Tetragonal Hf8AlGe3 from first principles

This crystal was built from Hf2Ge (I4/mcm) by replacing 25% of the Ge by Al in an ordered pattern.

PBEsol: plane-wave DFT (VASP), gave the structure
PET-OMat-S: machine-learned potential, relaxed for itself

Computing times, on virtual CPUs of a shared server
Method | k-points | One run
PBEsol (VASP) | 6×5×5 | 4.1 min on 1 CPU
TPSS (VASP) | 6×5×5 | 2.9 min on 4 CPUs
PET-OMat-S | n/a | under 1 s on 1 CPU
One run is the wall time to compute the 12-atom cell from scratch, at fixed geometry with those k-points, plus any analysis of its bands, orbitals and charges, which differs between methods.

The density of states is a broadened average over interpolated bands, and can be 20% or more from the value at the Fermi level itself.

The crystal is tetragonal, P422 (No. 89), with a = 6.589 Å, c = 5.239 Å. Its sites are Al 1a (0, 0, 0); Ge 1d (1/2, 1/2, 1/2), 1b (0, 0, 1/2), 1c (1/2, 1/2, 0); Hf 8p (0.347, 0.156, 0.251).

At 0 K, PET-OMat-S finds no imaginary vibration in a supercell of 24 atoms. Its PBEsol energy of mixing from Hf2Ge and Hf2Al in the I4/mcm structure is −12 meV/atom.

Property | PBEsol | PET-OMat-S
Formation energy (eV/atom) | −0.618 | −0.564
Volume per atom (Å³) | 18.96 | 19.62
Bulk modulus (GPa) | n/a | 127
Density of states within 0.4 eV of E_F (states/eV per atom) | 0.54 | n/a

It has no band gap in PBEsol, and the states at the Fermi level are mainly Hf d.